Relaxed structures: AuZn

One point defect at a time was put into AuZn: Au vacancy; H interstitial. The perfect cell has 32 atoms. Its lattice was held, and the atoms relaxed.

AuZn (P213), relaxed in r2SCAN+D4:
{"group": "P2_13", "cell": {"a": 5.006}, "sites": [["Au", "4a", 0.0974, 0.5974, 0.9026], ["Zn", "4a", 0.0965, 0.0965, 0.0965]]}

A neutral Au vacancy in AuZn (P213), 32-atom cell, relaxed in r2SCAN:
{"group": "R3", "cell": {"a": 14.218, "c": 8.707}, "sites": [["Au", "9b", 0.0186, 0.8867, 0.8833], ["Au", "9b", 0.0207, 0.3849, 0.8839], ["Au", "9b", 0.0359, 0.8193, 0.2238], ["Au", "9b", 0.1655, 0.3348, 0.6787], ["Au", "9b", 0.1838, 0.7149, 0.2149], ["Zn", "3a", 0, 0, 0.6297], ["Zn", "9b", 0.0443, 0.1889, 0.4478], ["Zn", "9b", 0.0502, 0.6956, 0.4517], ["Zn", "9b", 0.1288, 0.0203, 0.1241], ["Zn", "9b", 0.1479, 0.4484, 0.4457], ["Zn", "9b", 0.1644, 0.8309, 0.9864]]}

A neutral Au vacancy in AuZn (P213), 32-atom cell, relaxed in PBEsol:
{"group": "R3", "cell": {"a": 14.122, "c": 8.648}, "sites": [["Au", "9b", 0.0176, 0.8868, 0.8832], ["Au", "9b", 0.0191, 0.3842, 0.883], ["Au", "9b", 0.0357, 0.8187, 0.2231], ["Au", "9b", 0.1653, 0.3349, 0.6801], ["Au", "9b", 0.1822, 0.7143, 0.215], ["Zn", "3a", 0, 0, 0.6296], ["Zn", "9b", 0.0006, 0.5022, 0.6532], ["Zn", "9b", 0.0438, 0.1877, 0.4467], ["Zn", "9b", 0.051, 0.6956, 0.4521], ["Zn", "9b", 0.129, 0.0203, 0.1252], ["Zn", "9b", 0.148, 0.4484, 0.4454]]}

A neutral Au vacancy in AuZn (P213), 32-atom cell, relaxed in r2SCAN+D4:
{"group": "R3", "cell": {"a": 14.16, "c": 8.671}, "sites": [["Au", "9b", 0.0185, 0.8868, 0.8834], ["Au", "9b", 0.0208, 0.385, 0.8835], ["Au", "9b", 0.036, 0.819, 0.224], ["Au", "9b", 0.1656, 0.3354, 0.6783], ["Au", "9b", 0.1835, 0.7149, 0.215], ["Zn", "3a", 0, 0, 0.6289], ["Zn", "9b", 0.0002, 0.5024, 0.6527], ["Zn", "9b", 0.044, 0.1884, 0.4478], ["Zn", "9b", 0.0502, 0.6952, 0.4518], ["Zn", "9b", 0.1279, 0.0203, 0.1259], ["Zn", "9b", 0.1478, 0.4486, 0.445]]}

A neutral H interstitial in AuZn (P213), 32-atom cell, relaxed in r2SCAN:
{"group": "R3", "cell": {"a": 14.218, "c": 8.707}, "sites": [["Au", "3a", 0, 0, 0.3405], ["Au", "9b", 0.0018, 0.5016, 0.3506], ["Au", "9b", 0.0156, 0.3831, 0.8892], ["Au", "9b", 0.0189, 0.8774, 0.8865], ["Au", "9b", 0.0339, 0.8168, 0.2176], ["Au", "9b", 0.1863, 0.7182, 0.2234], ["H", "3a", 0, 0, 0.9164], ["Zn", "3a", 0, 0, 0.6461], ["Zn", "9b", 0.048, 0.6999, 0.4485], ["Zn", "9b", 0.0516, 0.1976, 0.4508], ["Zn", "9b", 0.1406, 0.0207, 0.1201], ["Zn", "9b", 0.1463, 0.4476, 0.4548], ["Zn", "9b", 0.1678, 0.3382, 0.9909]]}

A neutral H interstitial in AuZn (P213), 32-atom cell, relaxed in PBEsol:
{"group": "R3", "cell": {"a": 14.122, "c": 8.648}, "sites": [["Au", "3a", 0, 0, 0.3441], ["Au", "9b", 0.0018, 0.5017, 0.3514], ["Au", "9b", 0.0148, 0.3826, 0.8881], ["Au", "9b", 0.0178, 0.8771, 0.8857], ["Au", "9b", 0.0343, 0.8175, 0.2163], ["Au", "9b", 0.1856, 0.7177, 0.2222], ["H", "3a", 0, 0, 0.9291], ["Zn", "3a", 0, 0, 0.6497], ["Zn", "9b", 0.0482, 0.7001, 0.4475], ["Zn", "9b", 0.052, 0.198, 0.4501], ["Zn", "9b", 0.1401, 0.0207, 0.12], ["Zn", "9b", 0.1465, 0.4481, 0.4541], ["Zn", "9b", 0.1677, 0.3382, 0.9903]]}

A neutral H interstitial in AuZn (P213), 32-atom cell, relaxed in r2SCAN+D4:
{"group": "R3", "cell": {"a": 14.16, "c": 8.671}, "sites": [["Au", "3a", 0, 0, 0.3413], ["Au", "9b", 0.0016, 0.5015, 0.3503], ["Au", "9b", 0.0157, 0.3831, 0.889], ["Au", "9b", 0.019, 0.8774, 0.8863], ["Au", "9b", 0.0339, 0.8168, 0.2174], ["Au", "9b", 0.1864, 0.7181, 0.2232], ["H", "3a", 0, 0, 0.9213], ["Zn", "3a", 0, 0, 0.6475], ["Zn", "9b", 0.0479, 0.6999, 0.4482], ["Zn", "9b", 0.0516, 0.1977, 0.4507], ["Zn", "9b", 0.1403, 0.0206, 0.1198], ["Zn", "9b", 0.1465, 0.4479, 0.4544], ["Zn", "9b", 0.1679, 0.3382, 0.9907]]}
